Relaxed structures: Te

The amount of Sb in Te was varied, by putting it in place of one Te atom in cells of 27, 18 and 9 atoms. In each cell the atoms and the lattice relaxed.

Sb substituting for Te in Te (P3121), 3.7% Sb, relaxed in PBE+D3(BJ) (VASP):
27
Lattice="0 7.7908 5.9351 -6.5314 3.7622 -5.7601 -6.5314 -3.7622 5.7601" pbc="T T T"
Sb -5.19 3.792 -3.821
Te -7.093 4.913 -1.929
Te -7.126 2.765 0.053
Te -2.799 2.751 0.058
Te -4.992 6.587 0.114
Te -11.502 2.616 0.17
Te -7.093 10.461 0.223
Te -7.422 0.03 1.939
Te -3.146 0.03 1.939
Te -9.689 3.869 2.025
Te -5.308 3.88 1.999
Te -1.007 3.877 2.017
Te -7.538 7.735 2.037
Te -3.157 7.743 2.029
Te -4.974 1.128 3.861
Te -9.28 1.169 3.865
Te -11.524 5.025 3.94
Te -7.133 5.015 3.936
Te -2.863 4.995 3.933
Te -4.97 8.996 3.884
Te -9.33 8.861 3.995
Te -7.133 2.835 5.879
Te -2.863 2.855 5.881
Te -9.28 6.681 5.949
Te -4.974 6.722 5.953
Te -5.308 3.97 7.815
Te -7.126 5.085 9.761

Sb substituting for Te in Te (P3121), 5.56% Sb, relaxed in PBE+D3(BJ) (VASP):
18
Lattice="0 7.5483 0.0214 -6.5557 -3.7742 -0.0107 0 0.035 11.6115" pbc="T T T"
Te -5.005 -1.21 0.088
Te -0.573 6.449 0.067
Te -3.095 0.006 1.935
Sb -5.18 3.78 1.946
Te -0.931 3.78 1.946
Te -0.573 1.111 3.825
Te -5.005 1.222 3.782
Te -2.821 4.91 3.898
Te -5.04 -1.074 5.805
Te -2.858 2.705 5.824
Te -0.62 6.479 5.826
Te -3.173 0.023 7.741
Te -5.279 3.798 7.752
Te -0.958 3.798 7.752
Te -5.04 1.121 9.677
Te -0.62 1.116 9.678
Te -2.858 4.89 9.679
Te -2.821 2.685 11.605

Sb substituting for Te in Te (P3121), 11.1% Sb, relaxed in PBE+D3(BJ) (VASP) (doubtful):
9
Lattice="-2.3167 -3.6979 5.8168 4.1167 0.2 5.7507 -2.1667 3.8423 5.9702" pbc="T T T"
Sb 1.323 0.065 1.924
Te -0.666 1.233 3.865
Te -0.845 -1.108 5.916
Te 1.177 0.182 7.765
Te 1.218 -2.397 9.616
Te -0.825 1.398 9.664
Te -0.996 -0.958 11.726
Te 1.234 2.888 11.804
Te 1.031 0.275 13.621
